Relaxed structures: LaPd3In2

The amount of Cd in LaPd3In2 was varied, by putting it in place of one In atom in cells of 48 and 12 atoms. In each cell the atoms and the lattice relaxed.

LaPd3In2 (P63/mmc), relaxed in PBEsol (our DFT code):
{"group": "P6_3/mmc", "cell": {"a": 4.614, "c": 12.991}, "sites": [["In", "4f", "1/3", "2/3", 0.579], ["La", "2b", 0, 0, 0.25], ["Pd", "2a", 0, 0, 0], ["Pd", "4f", "1/3", "2/3", 0.1321]]}

LaPd3In2 (P63/mmc), relaxed in optB88-vdW (VASP):
{"group": "P6_3/mmc", "cell": {"a": 4.69, "c": 13.137}, "sites": [["In", "4f", "1/3", "2/3", 0.5799], ["La", "2b", 0, 0, 0.25], ["Pd", "2a", 0, 0, 0], ["Pd", "4f", "1/3", "2/3", 0.1327]]}

LaPd3In2 (P63/mmc), relaxed in HSE06 (our DFT code):
{"group": "P6_3/mmc", "cell": {"a": 4.655, "c": 13.213}, "sites": [["In", "4f", "1/3", "2/3", 0.5767], ["La", "2b", 0, 0, 0.25], ["Pd", "2a", 0, 0, 0], ["Pd", "4f", "1/3", "2/3", 0.1314]]}

Cd substituting for In in LaPd3In2 (P63/mmc), 6.25% Cd, relaxed in r2SCAN (our DFT code):
{"group": "P3m1", "cell": {"a": 9.28, "c": 13.238}, "sites": [["Cd", "1a", 0, 0, 0.5767], ["In", "1a", 0, 0, 0.9233], ["In", "1c", "2/3", "1/3", 0.0767], ["In", "1c", "2/3", "1/3", 0.422], ["In", "3d", 0.0005, 0.5003, 0.577], ["In", "3d", 0.1655, 0.3311, 0.4247], ["In", "3d", 0.1667, 0.3335, 0.0766], ["In", "3d", 0.5001, 0.0002, 0.9227], ["La", "1b", "1/3", "2/3", 0.2507], ["La", "1b", "1/3", "2/3", 0.7496], ["La", "3d", 0.3327, 0.1664, 0.7491], ["La", "3d", 0.3334, 0.1667, 0.2503], ["Pd", "1a", 0, 0, 0.1311], ["Pd", "1a", 0, 0, 0.3676], ["Pd", "1b", "1/3", "2/3", 0.4971], ["Pd", "1b", "1/3", "2/3", 0.9997], ["Pd", "1c", "2/3", "1/3", 0.63], ["Pd", "1c", "2/3", "1/3", 0.8681], ["Pd", "3d", 0.0002, 0.5001, 0.1309], ["Pd", "3d", 0.0008, 0.5004, 0.3694], ["Pd", "3d", 0.1666, 0.3332, 0.8685], ["Pd", "3d", 0.1675, 0.3351, 0.632], ["Pd", "3d", 0.3334, 0.1667, 0.0003], ["Pd", "3d", 0.3356, 0.1678, 0.5009]]}

Cd substituting for In in LaPd3In2 (P63/mmc), 6.25% Cd, relaxed in PBEsol (our DFT code):
{"group": "P3m1", "cell": {"a": 9.226, "c": 12.98}, "sites": [["Cd", "1a", 0, 0, 0.5778], ["In", "1a", 0, 0, 0.9221], ["In", "1c", "2/3", "1/3", 0.0779], ["In", "1c", "2/3", "1/3", 0.4206], ["In", "3d", 0.0004, 0.5002, 0.5793], ["In", "3d", 0.1655, 0.3311, 0.4225], ["In", "3d", 0.1667, 0.3333, 0.0788], ["In", "3d", 0.5003, 0.0005, 0.9205], ["La", "1b", "1/3", "2/3", 0.2507], ["La", "1b", "1/3", "2/3", 0.7497], ["La", "3d", 0.3317, 0.1659, 0.7489], ["La", "3d", 0.334, 0.167, 0.2503], ["Pd", "1a", 0, 0, 0.1331], ["Pd", "1a", 0, 0, 0.366], ["Pd", "1b", "1/3", "2/3", 0.4976], ["Pd", "1b", "1/3", "2/3", 0.9997], ["Pd", "1c", "2/3", "1/3", 0.6317], ["Pd", "1c", "2/3", "1/3", 0.8661], ["Pd", "3d", 0.0001, 0.5, 0.1319], ["Pd", "3d", 0.0008, 0.5004, 0.3685], ["Pd", "3d", 0.1666, 0.3331, 0.8677], ["Pd", "3d", 0.1673, 0.3347, 0.6327], ["Pd", "3d", 0.3333, 0.1666, 0.0002], ["Pd", "3d", 0.3352, 0.1676, 0.5009]]}

Cd substituting for In in LaPd3In2 (P63/mmc), 6.25% Cd, relaxed in HSE06 (our DFT code):
{"group": "P3m1", "cell": {"a": 9.311, "c": 13.202}, "sites": [["Cd", "1a", 0, 0, 0.5763], ["In", "1a", 0, 0, 0.9244], ["In", "1c", "2/3", "1/3", 0.0761], ["In", "1c", "2/3", "1/3", 0.4223], ["In", "3d", 0.0004, 0.5002, 0.5766], ["In", "3d", 0.1655, 0.3311, 0.4251], ["In", "3d", 0.1667, 0.3333, 0.0761], ["In", "3d", 0.5001, 0.0002, 0.9232], ["La", "1b", "1/3", "2/3", 0.2505], ["La", "1b", "1/3", "2/3", 0.7497], ["La", "3d", 0.333, 0.1665, 0.7491], ["La", "3d", 0.3337, 0.1669, 0.2503], ["Pd", "1a", 0, 0, 0.1325], ["Pd", "1a", 0, 0, 0.3671], ["Pd", "1b", "1/3", "2/3", 0.4968], ["Pd", "1b", "1/3", "2/3", 0.9997], ["Pd", "1c", "2/3", "1/3", 0.6305], ["Pd", "1c", "2/3", "1/3", 0.8673], ["Pd", "3d", 0.0002, 0.5001, 0.1315], ["Pd", "3d", 0.0008, 0.5004, 0.3689], ["Pd", "3d", 0.1665, 0.333, 0.8679], ["Pd", "3d", 0.168, 0.336, 0.6325], ["Pd", "3d", 0.3333, 0.1667, 0.0003], ["Pd", "3d", 0.336, 0.168, 0.5007]]}

Cd substituting for In in LaPd3In2 (P63/mmc), 25% Cd, relaxed in r2SCAN (our DFT code):
12
Lattice="4.6364 0 0 -2.3182 4.0152 0 0 0 13.2193" pbc="T T T"
Pd 0 0 0.011
In 2.318 1.338 0.996
Pd 0 2.677 1.728
La 0 0 3.323
Pd 0 2.677 4.866
In 2.318 1.338 5.641
Pd 0 0 6.615
Cd 0 2.677 7.627
Pd 2.318 1.338 8.372
La 0 0 9.871
Pd 2.318 1.338 11.458
In 0 2.677 12.196

Cd substituting for In in LaPd3In2 (P63/mmc), 25% Cd, relaxed in PBEsol (our DFT code):
12
Lattice="4.6083 0 0 -2.3041 3.9909 0 0 0 12.9606" pbc="T T T"
Pd 0 0 0.008
In 2.304 1.33 1.005
Pd 0 2.661 1.715
La 0 0 3.26
Pd 0 2.661 4.763
In 2.304 1.33 5.502
Pd 0 0 6.49
Cd 0 2.661 7.502
Pd 2.304 1.33 8.212
La 0 0 9.671
Pd 2.304 1.33 11.221
In 0 2.661 11.933

Cd substituting for In in LaPd3In2 (P63/mmc), 25% Cd, relaxed in optB88-vdW (VASP):
12
Lattice="4.6856 0 0 -2.3428 4.0579 0 0 0 13.12" pbc="T T T"
Pd 0 0 0.012
In 2.343 1.353 1.031
Pd 0 2.705 1.743
La 0 0 3.289
Pd 0 2.705 4.801
In 2.343 1.353 5.562
Pd 0 0 6.563
Cd 0 2.705 7.607
Pd 2.343 1.353 8.328
La 0 0 9.802
Pd 2.343 1.353 11.354
In 0 2.705 12.068

Cd substituting for In in LaPd3In2 (P63/mmc), 25% Cd, relaxed in HSE06 (our DFT code):
12
Lattice="4.6511 0 0 -2.3256 4.028 0 0 0 13.2033" pbc="T T T"
Pd 0 0 0.015
In 2.326 1.343 0.981
Pd 0 2.685 1.743
La 0 0 3.319
Pd 0 2.685 4.857
In 2.326 1.343 5.64
Pd 0 0 6.597
Cd 0 2.685 7.611
Pd 2.326 1.343 8.367
La 0 0 9.859
Pd 2.326 1.343 11.431
In 0 2.685 12.198
